Trigonal CdHg2Zn3Se6 from first principles

CdHg2Zn3Se6 was built from CdHg2Zn3Te6 (P3m1; itself made from HgTe by substitution) by replacing Te by Se.

Structure relaxed by r2SCAN in a DFT program. Relaxed separately: PBEsol.

Computing times, on virtual CPUs of a shared AMD EPYC server
Method | k-points | One run
r2SCAN | 8×8×1 | 74 s on 1 CPU
PBEsol | 8×8×1 | 42 s on 1 CPU
HSE06 | 4×4×1 | 52 s on 2 CPUs
One run is the wall time to compute the 12-atom cell from scratch, at fixed geometry with those k-points, plus any analysis of its bands, orbitals and charges, which differs between methods.

Spin-orbit coupling is left out of the properties listed below, though the crystal holds Hg. For the thermal conductivity, force constants were fitted to randomly displaced supercells, with k-meshes of their own, for the phonons' Boltzmann equation with three-phonon, four-phonon and isotope scattering. The crystal is perfect, ordered and at its 0 K volume, and conduction and scattering by electrons are left out. With PBEsol, half of about 90 measured crystals came within a fifth and nine in ten within a factor of 1.7, not counting the softest and most anharmonic, for which no value is given. Heat that tunnels between modes is added, by Wigner's formula. Where a gap was too narrow for Born charges, long-range dipole forces are left out, which in tests changed a value by up to about 10%. Where vibrations are sensitive to thermal motion, as here, PBEsol has typically come out a sixth too low. A random alloy can conduct several times less than an ordered one, and tens of times less if its masses differ widely.

Property | Method and value
Band gap (eV) | r2SCAN gives 0.26, PBEsol gives 0.00
Formation energy (eV/atom) | r2SCAN gives −0.604, PBEsol gives −0.470
Volume per atom (Å³) | r2SCAN gives 25.89, PBEsol gives 25.37
Mean lattice thermal conductivity at 300 K (W/(m K)) | PBEsol gives 1.19

The r2SCAN gap is so narrow that the bands may be crossed or inverted. The hybrid HSE06 in a DFT program disagrees on the band gap, giving 0.72 eV.

At 0 K, r2SCAN finds no imaginary vibration at the zone centre.

The crystal is trigonal (P3m1). Its primitive cell in extended XYZ format, in Å:
12
Lattice="4.1623 0 0 -2.0812 3.6047 0 0 0 20.709" pbc="T T T"
Zn 2.081 1.202 7.158
Zn 0 0 10.36
Zn 0 2.403 13.55
Cd 2.081 1.202 17.023
Se 0 0 2.675
Se 0 2.403 6.422
Se 2.081 1.202 9.611
Se 0 0 12.809
Se 0 2.403 15.991
Se 2.081 1.202 19.655
Hg 0 0 0.045
Hg 0 2.403 3.776